Relaxed structures: TaNbW2S4Se4

Biaxial strain was applied to TaNbW2S4Se4 in the (0001) plane. Positive strain is tensile. The atoms and the rest of the lattice relaxed, so that the only stress is the imposed one.

TaNbW2S4Se4 (P-6m2), -1.6% biaxial strain in the (0001) plane, relaxed in PBE+D3(BJ):
{"group": "P-6m2", "cell": {"a": 3.238, "c": 24.732}, "sites": [["Nb", "1b", 0, 0, 0.5], ["S", "2h", "1/3", "2/3", 0.0642], ["S", "2h", "1/3", "2/3", 0.4358], ["Se", "2g", 0, 0, 0.182], ["Se", "2g", 0, 0, 0.3195], ["Ta", "1a", 0, 0, 0], ["W", "2h", "1/3", "2/3", 0.2508]]}

TaNbW2S4Se4 (P-6m2), -0.8% biaxial strain in the (0001) plane, relaxed in PBE+D3(BJ):
{"group": "P-6m2", "cell": {"a": 3.264, "c": 24.685}, "sites": [["Nb", "1b", 0, 0, 0.5], ["S", "2h", "1/3", "2/3", 0.0639], ["S", "2h", "1/3", "2/3", 0.436], ["Se", "2g", 0, 0, 0.1823], ["Se", "2g", 0, 0, 0.3192], ["Ta", "1a", 0, 0, 0], ["W", "2h", "1/3", "2/3", 0.2508]]}

TaNbW2S4Se4 (P-6m2), +0.8% biaxial strain in the (0001) plane, relaxed in PBE+D3(BJ):
{"group": "P-6m2", "cell": {"a": 3.317, "c": 24.603}, "sites": [["Nb", "1b", 0, 0, 0.5], ["S", "2h", "1/3", "2/3", 0.0634], ["S", "2h", "1/3", "2/3", 0.4365], ["Se", "2g", 0, 0, 0.1829], ["Se", "2g", 0, 0, 0.3187], ["Ta", "1a", 0, 0, 0], ["W", "2h", "1/3", "2/3", 0.2508]]}

TaNbW2S4Se4 (P-6m2), +1.6% biaxial strain in the (0001) plane, relaxed in PBE+D3(BJ):
{"group": "P-6m2", "cell": {"a": 3.343, "c": 24.555}, "sites": [["Nb", "1b", 0, 0, 0.5], ["S", "2h", "1/3", "2/3", 0.0632], ["S", "2h", "1/3", "2/3", 0.4368], ["Se", "2g", 0, 0, 0.1831], ["Se", "2g", 0, 0, 0.3184], ["Ta", "1a", 0, 0, 0], ["W", "2h", "1/3", "2/3", 0.2508]]}

TaNbW2S4Se4 (P-6m2), +1.6% biaxial strain in the (0001) plane, other dimensions held, relaxed in PBE+D3(BJ):
{"group": "P-6m2", "cell": {"a": 3.343, "c": 24.645}, "sites": [["Nb", "1b", 0, 0, 0.5], ["S", "2h", "1/3", "2/3", 0.063], ["S", "2h", "1/3", "2/3", 0.437], ["Se", "2g", 0, 0, 0.1834], ["Se", "2g", 0, 0, 0.3182], ["Ta", "1a", 0, 0, 0], ["W", "2h", "1/3", "2/3", 0.2509]]}
